Relaxed structures: Pb4Sn4S7Se

One point defect at a time was put into Pb4Sn4S7Se: S vacancy (site 7 of 7); Pb vacancy (site 2 of 4). The perfect cell has 32 atoms. Its lattice was held, and the atoms relaxed.

A neutral S vacancy (site 7 of 7) in Pb4Sn4S7Se (Pm), 32-atom cell, relaxed in PBEsol:
31
Lattice="0 -8.2535 0 8.2596 -4.1267 -0.0015 -0.0125 4.1267 11.7268" pbc="T T T"
Se 6.164 -6.19 0.149
S 4.198 -8.248 2.928
Pb 2.053 -6.19 2.914
S 4.198 -4.132 2.928
Sn 6.183 -2.063 2.944
S 8.228 -8.257 3.004
S 8.228 -4.124 3.004
Pb 2.04 -2.063 2.951
Sn 6.135 -6.19 3.11
S 6.195 -2.063 5.833
Sn 8.246 -8.256 5.857
Pb 4.179 -8.198 5.86
S 1.889 -6.19 5.895
Pb 4.179 -4.182 5.86
Sn 8.246 -4.124 5.857
S 2.027 -2.063 5.9
Pb 6.145 -6.19 8.582
S 0.059 -4.126 8.756
S 4.091 -4.13 8.827
Sn 2.031 -2.063 8.759
Pb 6.174 -2.063 8.788
S 0.059 -0.001 8.756
S 4.091 0.003 8.827
Sn 2.036 2.063 8.804
Se 6.149 -6.19 11.655
Pb 0.05 -4.12 11.719
Sn 4.061 -4.13 11.703
S 2.119 -2.063 11.697
Pb 0.05 -0.006 11.719
Sn 4.061 0.004 11.703
S 2.115 2.063 11.694

A neutral Pb vacancy (site 2 of 4) in Pb4Sn4S7Se (Pm), 32-atom cell, relaxed in PBEsol:
31
Lattice="0 -8.2535 0 8.2596 -4.1267 -0.0015 -0.0125 4.1267 11.7268" pbc="T T T"
Se 6.112 -10.317 0.012
Se 6.123 -6.19 0
Sn 6.182 -2.063 2.925
S 4.165 -8.258 2.967
S 8.214 -8.255 2.984
Pb 2.076 -6.19 2.951
Sn 6.212 -6.19 3.037
S 4.165 -4.122 2.967
S 8.214 -4.125 2.984
Pb 2.072 -2.063 2.954
S 6.282 -6.19 5.749
S 6.258 -2.063 5.826
Pb 4.165 -8.231 5.908
Sn 8.241 -8.232 5.901
S 2.036 -6.19 5.938
Pb 4.165 -4.149 5.908
Sn 8.241 -4.148 5.901
S 2.046 -2.063 5.929
Pb 6.193 -2.063 8.742
S 0.107 -4.263 8.753
Sn 2.087 -2.063 8.786
S 0.107 0.136 8.753
Sn 1.996 2.063 8.757
S 3.981 -4.018 8.878
S 3.981 -0.109 8.878
Pb 0.008 -4.111 11.644
Sn 4.061 -4.145 11.615
Pb 0.008 -0.016 11.644
Sn 4.061 0.018 11.615
S 2.091 -2.063 11.713
S 2.085 2.063 11.687
